Relaxed structures: HfNi2Si2

In HfNi2Si2, a fraction x of the Hf atoms was replaced by Ta. Every composition used one cell of 10 atoms with 2 of these sites, and the atoms and the lattice relaxed.

HfNi2Si2 (Fmmm), relaxed in r2SCAN (our DFT code):
{"group": "Fmmm", "cell": {"a": 5.265, "b": 5.269, "c": 9.618}, "sites": [["Hf", "4a", 0, 0, 0], ["Ni", "8f", 0.25, 0.25, 0.25], ["Si", "8i", 0, 0, 0.3804]]}

HfNi2Si2 (Fmmm), relaxed in HSE06 (our DFT code):
{"group": "Fmmm", "cell": {"a": 5.303, "b": 5.308, "c": 9.497}, "sites": [["Hf", "4a", 0, 0, 0], ["Ni", "8f", 0.25, 0.25, 0.25], ["Si", "8i", 0, 0, 0.3785]]}

HfNi2Si2 (Fmmm), relaxed in HSEsol (our DFT code):
{"group": "Fmmm", "cell": {"a": 5.263, "b": 5.265, "c": 9.436}, "sites": [["Hf", "4a", 0, 0, 0], ["Ni", "8f", 0.25, 0.25, 0.25], ["Si", "8i", 0, 0, 0.3783]]}

HfNi2Si2 (Fmmm), relaxed in WC (SIESTA):
{"group": "Fmmm", "cell": {"a": 5.252, "b": 5.261, "c": 9.65}, "sites": [["Hf", "4a", 0, 0, 0], ["Ni", "8f", 0.25, 0.25, 0.25], ["Si", "8i", 0, 0, 0.3814]]}

HfTaNi4Si4 (Cmmm), relaxed in PBEsol (our DFT code):
{"group": "Cmmm", "cell": {"a": 5.136, "b": 9.78, "c": 5.133}, "sites": [["Hf", "2c", 0, 0.5, 0.5], ["Ni", "8m", 0.25, 0.25, 0.2486], ["Si", "4i", 0, 0.3834, 0], ["Si", "4j", 0, 0.1173, 0.5], ["Ta", "2a", 0, 0, 0]]}

HfTaNi4Si4 (Cmmm), relaxed in MS0 (VASP):
{"group": "Cmmm", "cell": {"a": 5.144, "b": 9.704, "c": 5.141}, "sites": [["Hf", "2c", 0, 0.5, 0.5], ["Ni", "8m", 0.25, 0.25, 0.2488], ["Si", "4i", 0, 0.3832, 0], ["Si", "4j", 0, 0.1175, 0.5], ["Ta", "2a", 0, 0, 0]]}

HfTaNi4Si4 (Cmmm), relaxed in HSE06 (our DFT code):
{"group": "Cmmm", "cell": {"a": 5.17, "b": 9.695, "c": 5.172}, "sites": [["Hf", "2c", 0, 0.5, 0.5], ["Ni", "8m", 0.25, 0.25, 0.2483], ["Si", "4i", 0, 0.3819, 0], ["Si", "4j", 0, 0.1191, 0.5], ["Ta", "2a", 0, 0, 0]]}

HfTaNi4Si4 (Cmmm), relaxed in HSEsol (our DFT code):
{"group": "Cmmm", "cell": {"a": 5.13, "b": 9.636, "c": 5.134}, "sites": [["Hf", "2c", 0, 0.5, 0.5], ["Ni", "8m", 0.25, 0.25, 0.2483], ["Si", "4i", 0, 0.3817, 0], ["Si", "4j", 0, 0.1193, 0.5], ["Ta", "2a", 0, 0, 0]]}

HfTaNi4Si4 (Cmmm), relaxed in WC (SIESTA):
{"group": "Cmmm", "cell": {"a": 5.148, "b": 9.818, "c": 5.146}, "sites": [["Hf", "2c", 0, 0.5, 0.5], ["Ni", "8m", 0.25, 0.25, 0.2485], ["Si", "4i", 0, 0.384, 0], ["Si", "4j", 0, 0.1167, 0.5], ["Ta", "2a", 0, 0, 0]]}

TaNi2Si2 (Fmmm), relaxed in MS0 (VASP):
{"group": "Fmmm", "cell": {"a": 5.044, "b": 5.053, "c": 9.823}, "sites": [["Ni", "8f", 0.25, 0.25, 0.25], ["Si", "8i", 0, 0, 0.3844], ["Ta", "4a", 0, 0, 0]]}

TaNi2Si2 (Fmmm), relaxed in HSEsol (our DFT code):
{"group": "Fmmm", "cell": {"a": 5.024, "b": 5.028, "c": 9.774}, "sites": [["Ni", "8f", 0.25, 0.25, 0.25], ["Si", "8i", 0, 0, 0.3832], ["Ta", "4a", 0, 0, 0]]}

TaNi2Si2 (Fmmm), relaxed in WC (SIESTA):
{"group": "Fmmm", "cell": {"a": 5.067, "b": 5.069, "c": 9.909}, "sites": [["Ni", "8f", 0.25, 0.25, 0.25], ["Si", "8i", 0, 0, 0.3849], ["Ta", "4a", 0, 0, 0]]}
